Relaxed structures: InGaPAs

A uniaxial stress strained InGaPAs along [0001]. Positive strain is tensile. Indices refer to the conventional cell of the ordered crystal (R3m). The atoms and the rest of the lattice relaxed, so that the only stress is the imposed one.

InGaPAs (R3m), -0.75% uniaxial strain along [0001], relaxed in PBEsol (VASP):
{"group": "R3m", "cell": {"a": 4.077, "c": 19.968}, "sites": [["As", "3a", 0, 0, 0.8807], ["Ga", "3a", 0, 0, 0.0025], ["In", "3a", 0, 0, 0.4968], ["P", "3a", 0, 0, 0.37]]}

InGaPAs (R3m), -0.75% uniaxial strain along [0001], relaxed in r2SCAN (VASP):
{"group": "R3m", "cell": {"a": 4.088, "c": 20.033}, "sites": [["As", "3a", 0, 0, 0.1193], ["Ga", "3a", 0, 0, 0.9979], ["In", "3a", 0, 0, 0.5029], ["P", "3a", 0, 0, 0.6299]]}

InGaPAs (R3m), +0.75% uniaxial strain along [0001], relaxed in PBEsol (VASP):
{"group": "R3m", "cell": {"a": 4.062, "c": 20.27}, "sites": [["As", "3a", 0, 0, 0.8811], ["Ga", "3a", 0, 0, 0.002], ["In", "3a", 0, 0, 0.4964], ["P", "3a", 0, 0, 0.3705]]}

InGaPAs (R3m), +0.75% uniaxial strain along [0001], relaxed in r2SCAN (VASP):
{"group": "R3m", "cell": {"a": 4.074, "c": 20.336}, "sites": [["As", "3a", 0, 0, 0.8811], ["Ga", "3a", 0, 0, 0.0017], ["In", "3a", 0, 0, 0.4967], ["P", "3a", 0, 0, 0.3705]]}

InGaPAs (R3m), +1.5% uniaxial strain along [0001], relaxed in PBEsol (VASP):
{"group": "R3m", "cell": {"a": 4.055, "c": 20.421}, "sites": [["As", "3a", 0, 0, 0.8813], ["Ga", "3a", 0, 0, 0.0018], ["In", "3a", 0, 0, 0.4962], ["P", "3a", 0, 0, 0.3707]]}

InGaPAs (R3m), +1.5% uniaxial strain along [0001], relaxed in r2SCAN (VASP):
{"group": "R3m", "cell": {"a": 4.068, "c": 20.487}, "sites": [["As", "3a", 0, 0, 0.1187], ["Ga", "3a", 0, 0, 0.9985], ["In", "3a", 0, 0, 0.5035], ["P", "3a", 0, 0, 0.6293]]}

InGaPAs (R3m), +1.5% uniaxial strain along [0001], other dimensions held, relaxed in PBEsol (VASP):
{"group": "R3m", "cell": {"a": 4.071, "c": 20.421}, "sites": [["As", "3a", 0, 0, 0.1188], ["Ga", "3a", 0, 0, 0.9981], ["In", "3a", 0, 0, 0.5037], ["P", "3a", 0, 0, 0.6294]]}

InGaPAs (R3m), +1.5% uniaxial strain along [0001], other dimensions held, relaxed in r2SCAN (VASP):
{"group": "R3m", "cell": {"a": 4.081, "c": 20.487}, "sites": [["As", "3a", 0, 0, 0.8812], ["Ga", "3a", 0, 0, 0.0015], ["In", "3a", 0, 0, 0.4966], ["P", "3a", 0, 0, 0.3707]]}
